Computed properties of Ta2Hf3CrN6 (C2/m)

Ta2Hf3CrN6 was built from Ta2Mo3CrN6 (C2/m; itself made from MoN by substitution) by replacing Mo by W, then replacing W by Hf.

VASP relaxed the cell in r2SCAN, with PBE PAW potentials (N, Cr, Hf_pv, Ta_pv), a 520 eV cutoff, Gaussian smearing of 0.1 eV. A copy was also relaxed with PBEsol (VASP), the machine-learned potential PET-OMat-S and BEEF-vdW (VASP).

Computing times, on virtual CPUs of a shared Intel Xeon server
Method | k-points | One run
r2SCAN (VASP) | 10×5×10 | not given
PBEsol (VASP) | 10×5×10 | not given
BEEF-vdW (VASP) | 10×5×10 | not given
PET-OMat-S | n/a | under 1 s on 1 CPU
PBEsol+DMFT (w2dynamics) | 12×6×12 | 13 min on 8 CPUs
One run is the wall time to compute the 12-atom cell from scratch, at fixed geometry with those k-points, plus any analysis of its bands, orbitals and charges, which differs between methods. DMFT's k-points and times are for primitive cells, which can have fewer atoms, and one run covers its bands and all the iterations of its loop.

The properties listed below are for a state with no moment on Cr. BEEF-vdW is a GGA with nonlocal correlation for dispersion forces, fitted with surface chemistry in mind. The density of states is a broadened average over interpolated bands, and can be 20% or more from the value at the Fermi level itself.

Property | r2SCAN | PBEsol | PET-OMat-S | BEEF-vdW
Formation energy (eV/atom) | −1.187 | −1.224 | −1.079 | −0.948
Volume per atom (Å³) | 10.98 | 10.77 | 11.16 | 11.17
Bulk modulus (GPa) | n/a | n/a | 259 | n/a
Density of states within 0.4 eV of E_F (states/eV per atom) | 0.35 | 0.39 | n/a | 0.39

It has no band gap in r2SCAN, and the states at the Fermi level are mainly Hf d, Cr d and Ta d. Dynamical mean-field theory (PBEsol+DMFT in w2dynamics; U = 5.7 eV and J = 0.7 eV on Cr d; a static U of 6 eV on N p) describes the paramagnet at 600 K. Such results depend on U and J, and some true Mott insulators stay metals. The paramagnet is a Fermi liquid. It has a mass enhancement of 1.1 and no large unscreened d moment.

At 0 K, PET-OMat-S finds a vibration that is very soft or unstable.

Monoclinic, C2/m (No. 12), with a = 15.395 Å, b = 3.023 Å, c = 5.663 Å, β = 90.2°
N 4i (0.1111, 0, 0.256), 4i (0.4481, 0, 0.254), 4i (0.2201, 0, 0.720)
Cr 2c (0, 0, 1/2)
Hf 4i (0.3306, 0, 0.003), 2a (0, 0, 0)
Ta 4i (0.3473, 0, 0.500)